Cu2ZnSiO4 (I-4)

Cu2ZnSiO4 was modelled from Ag2ZnSiO4 (I-4) by replacing Ag by Cu.

We optimised the atoms and lattice with plane-wave r2SCAN in our DFT code, keeping the symmetry. For comparison we relaxed it with PBEsol (our DFT code) and the machine-learned potential SevenNet-l3i5.

Computing times, on virtual CPUs of a shared AMD EPYC server
Method | k-points | One run
r2SCAN (our DFT code) | 10×10×10 | 1.7 min on 1 CPU
PBEsol (our DFT code) | 10×10×10 | 57 s on 1 CPU
r2SCAN+D3(BJ) (VASP) | 10×10×10 | not given
MGGAC (VASP) | 10×10×10 | not given
HSE06 (our DFT code) | 10×10×10 | 60 s on 12 CPUs
HSEsol (our DFT code) | 10×10×10 | 63 s on 12 CPUs
SevenNet-l3i5 | n/a | under 1 s on 1 CPU
One run is the wall time to compute the 8-atom cell from scratch, at fixed geometry with those k-points, plus any analysis of its bands, orbitals and charges, which differs between methods.

A machine-learned potential finds that this structure, once disturbed, distorts and gains at least 11 meV per atom. The density of states is a broadened average over interpolated bands, and can be 20% or more from the value at the Fermi level itself.

data_Cu2ZnSiO4
_symmetry_space_group_name_H-M 'I-4'
_symmetry_Int_Tables_number 82
_cell_length_a 4.553
_cell_length_b 4.553
_cell_length_c 8.595
_cell_angle_alpha 90
_cell_angle_beta 90
_cell_angle_gamma 90
loop_
_atom_site_label
_atom_site_fract_x
_atom_site_fract_y
_atom_site_fract_z
O1 0.1944 0.2799 0.3602
Si1 0 0.5 0.25
Zn1 0 0 0.5
Cu1 0 0 0
Cu2 0.5 0 0.25

At 0 K, r2SCAN finds it unstable, with imaginary vibration at the zone centre (down to 107i cm⁻¹).

Property | r2SCAN | PBEsol | SevenNet-l3i5
Formation energy (eV/atom) | −1.593 | −1.445 | −1.397
Volume per atom (Å³) | 11.14 | 11.02 | 11.64
Density of states at E_F (states/eV per atom) | 0.52 | 0.56 | n/a
Highest phonon at Γ (cm⁻¹) | 871 | 842 | 799

It has no band gap in r2SCAN, and the states at the Fermi level are mainly Cu d.